Relaxed structures: Ni2PdSb4

Films of Ni2PdSb4 with (001) faces were cut to different thicknesses. Each has the bulk's composition, and bare surfaces. Indices refer to the conventional cell of the ordered crystal (C2/m). The in-plane lattice was held at the bulk's, and all atoms relaxed.

The (001) surface of Ni2PdSb4 (C2/m), 5.3 Å film, relaxed in PBEsol (VASP):
7
Lattice="4.072 0 0 -2.036 6.2627 0 0 0 16.4913" pbc="T T F"
Sb 0 0.598 6.499
Sb 0 3.464 7
Ni 2.036 1.989 7.559
Pd 2.036 4.79 8.246
Ni 0 1.328 8.932
Sb 0 6.115 9.491
Sb 2.036 2.718 9.992

The (001) surface of Ni2PdSb4 (C2/m), 10.6 Å film, relaxed in PBEsol (VASP):
14
Lattice="4.072 0 0 -2.036 6.2627 0 0 0 21.7968" pbc="T T F"
Sb 0 4.064 6.498
Ni 2.036 2.547 6.917
Sb 0 1.029 7.145
Pd 2.036 4.846 8.323
Sb 2.036 2.32 9.331
Ni 0 0.88 9.964
Sb 0 5.326 9.976
Ni 2.036 0.964 11.832
Sb 0 2.781 11.821
Sb 2.036 5.787 12.466
Pd 2.036 3.261 13.474
Sb 2.036 0.815 14.652
Ni 2.036 5.56 14.88
Sb 0 4.042 15.299

The (001) surface of Ni2PdSb4 (C2/m), 15.9 Å film, relaxed in PBEsol (VASP):
21
Lattice="4.072 0 0 -2.036 6.2627 0 0 0 27.1022" pbc="T T F"
Sb 0 4.13 6.501
Ni 2.036 2.606 6.926
Sb 0 1.101 7.129
Pd 2.036 4.917 8.297
Sb 2.036 2.377 9.344
Ni 0 0.914 9.947
Sb 0 5.384 9.959
Ni 2.036 0.965 11.832
Sb 0 2.8 11.783
Sb 2.036 5.796 12.578
Pd 2.036 3.317 13.551
Sb 2.036 0.838 14.524
Sb 0 3.834 15.32
Ni 2.036 5.669 15.27
Sb 0 1.249 17.143
Ni 0 5.72 17.156
Sb 2.036 4.257 17.759
Pd 2.036 1.716 18.805
Sb 0 5.533 19.973
Ni 2.036 4.028 20.176
Sb 0 2.503 20.601
